Relaxed structures: RbAuC2

A uniaxial stress strained RbAuC2 along [001]. Positive strain is tensile. The atoms and the rest of the lattice relaxed, so that the only stress is the imposed one.

RbAuC2 (P4/mmm), relaxed in vdW-DF-cx (Quantum ESPRESSO):
{"group": "P4/mmm", "cell": {"a": 4.444, "c": 5.198}, "sites": [["Au", "1d", 0.5, 0.5, 0.5], ["C", "2h", 0.5, 0.5, 0.1201], ["Rb", "1a", 0, 0, 0]]}

RbAuC2 (P4/mmm), relaxed in WC (SIESTA):
{"group": "P4/mmm", "cell": {"a": 4.437, "c": 5.225}, "sites": [["Au", "1d", 0.5, 0.5, 0.5], ["C", "2h", 0.5, 0.5, 0.122], ["Rb", "1a", 0, 0, 0]]}

RbAuC2 (P4/mmm), -1.5% uniaxial strain along [001], relaxed in r2SCAN (our DFT code):
{"group": "P4/mmm", "cell": {"a": 4.494, "c": 5.113}, "sites": [["Au", "1d", 0.5, 0.5, 0.5], ["C", "2h", 0.5, 0.5, 0.1205], ["Rb", "1a", 0, 0, 0]]}

RbAuC2 (P4/mmm), -1.5% uniaxial strain along [001], relaxed in PBEsol (our DFT code):
{"group": "P4/mmm", "cell": {"a": 4.458, "c": 5.1}, "sites": [["Au", "1d", 0.5, 0.5, 0.5], ["C", "2h", 0.5, 0.5, 0.1215], ["Rb", "1a", 0, 0, 0]]}

RbAuC2 (P4/mmm), -1.5% uniaxial strain along [001], relaxed in vdW-DF-cx (Quantum ESPRESSO):
{"group": "P4/mmm", "cell": {"a": 4.444, "c": 5.12}, "sites": [["Au", "1d", 0.5, 0.5, 0.5], ["C", "2h", 0.5, 0.5, 0.1212], ["Rb", "1a", 0, 0, 0]]}

RbAuC2 (P4/mmm), -1.5% uniaxial strain along [001], relaxed in WC (SIESTA):
{"group": "P4/mmm", "cell": {"a": 4.435, "c": 5.146}, "sites": [["Au", "1d", 0.5, 0.5, 0.5], ["C", "2h", 0.5, 0.5, 0.123], ["Rb", "1a", 0, 0, 0]]}

RbAuC2 (P4/mmm), -3% uniaxial strain along [001], relaxed in r2SCAN (our DFT code):
{"group": "P4/mmm", "cell": {"a": 4.495, "c": 5.035}, "sites": [["Au", "1d", 0.5, 0.5, 0.5], ["C", "2h", 0.5, 0.5, 0.1215], ["Rb", "1a", 0, 0, 0]]}

RbAuC2 (P4/mmm), -3% uniaxial strain along [001], relaxed in PBEsol (our DFT code):
{"group": "P4/mmm", "cell": {"a": 4.459, "c": 5.022}, "sites": [["Au", "1d", 0.5, 0.5, 0.5], ["C", "2h", 0.5, 0.5, 0.1226], ["Rb", "1a", 0, 0, 0]]}

RbAuC2 (P4/mmm), -3% uniaxial strain along [001], relaxed in vdW-DF-cx (Quantum ESPRESSO):
{"group": "P4/mmm", "cell": {"a": 4.445, "c": 5.042}, "sites": [["Au", "1d", 0.5, 0.5, 0.5], ["C", "2h", 0.5, 0.5, 0.1222], ["Rb", "1a", 0, 0, 0]]}

RbAuC2 (P4/mmm), -3% uniaxial strain along [001], relaxed in WC (SIESTA):
{"group": "P4/mmm", "cell": {"a": 4.438, "c": 5.068}, "sites": [["Au", "1d", 0.5, 0.5, 0.5], ["C", "2h", 0.5, 0.5, 0.124], ["Rb", "1a", 0, 0, 0]]}

RbAuC2 (P4/mmm), -4.5% uniaxial strain along [001], relaxed in r2SCAN (our DFT code):
{"group": "P4/mmm", "cell": {"a": 4.495, "c": 4.958}, "sites": [["Au", "1d", 0.5, 0.5, 0.5], ["C", "2h", 0.5, 0.5, 0.1225], ["Rb", "1a", 0, 0, 0]]}

RbAuC2 (P4/mmm), -4.5% uniaxial strain along [001], relaxed in PBEsol (our DFT code):
{"group": "P4/mmm", "cell": {"a": 4.46, "c": 4.944}, "sites": [["Au", "1d", 0.5, 0.5, 0.5], ["C", "2h", 0.5, 0.5, 0.1235], ["Rb", "1a", 0, 0, 0]]}

RbAuC2 (P4/mmm), -4.5% uniaxial strain along [001], relaxed in vdW-DF-cx (Quantum ESPRESSO):
{"group": "P4/mmm", "cell": {"a": 4.445, "c": 4.964}, "sites": [["Au", "1d", 0.5, 0.5, 0.5], ["C", "2h", 0.5, 0.5, 0.1232], ["Rb", "1a", 0, 0, 0]]}

RbAuC2 (P4/mmm), -4.5% uniaxial strain along [001], relaxed in WC (SIESTA):
{"group": "P4/mmm", "cell": {"a": 4.437, "c": 4.99}, "sites": [["Au", "1d", 0.5, 0.5, 0.5], ["C", "2h", 0.5, 0.5, 0.1249], ["Rb", "1a", 0, 0, 0]]}

RbAuC2 (P4/mmm), -4.5% uniaxial strain along [001], other dimensions held, relaxed in r2SCAN (our DFT code):
{"group": "P4/mmm", "cell": {"a": 4.493, "c": 4.958}, "sites": [["Au", "1d", 0.5, 0.5, 0.5], ["C", "2h", 0.5, 0.5, 0.1225], ["Rb", "1a", 0, 0, 0]]}

RbAuC2 (P4/mmm), -4.5% uniaxial strain along [001], other dimensions held, relaxed in PBEsol (our DFT code):
{"group": "P4/mmm", "cell": {"a": 4.458, "c": 4.944}, "sites": [["Au", "1d", 0.5, 0.5, 0.5], ["C", "2h", 0.5, 0.5, 0.1235], ["Rb", "1a", 0, 0, 0]]}

RbAuC2 (P4/mmm), -4.5% uniaxial strain along [001], other dimensions held, relaxed in vdW-DF-cx (Quantum ESPRESSO):
{"group": "P4/mmm", "cell": {"a": 4.444, "c": 4.964}, "sites": [["Au", "1d", 0.5, 0.5, 0.5], ["C", "2h", 0.5, 0.5, 0.1232], ["Rb", "1a", 0, 0, 0]]}

RbAuC2 (P4/mmm), -4.5% uniaxial strain along [001], other dimensions held, relaxed in WC (SIESTA):
{"group": "P4/mmm", "cell": {"a": 4.437, "c": 4.99}, "sites": [["Au", "1d", 0.5, 0.5, 0.5], ["C", "2h", 0.5, 0.5, 0.1249], ["Rb", "1a", 0, 0, 0]]}
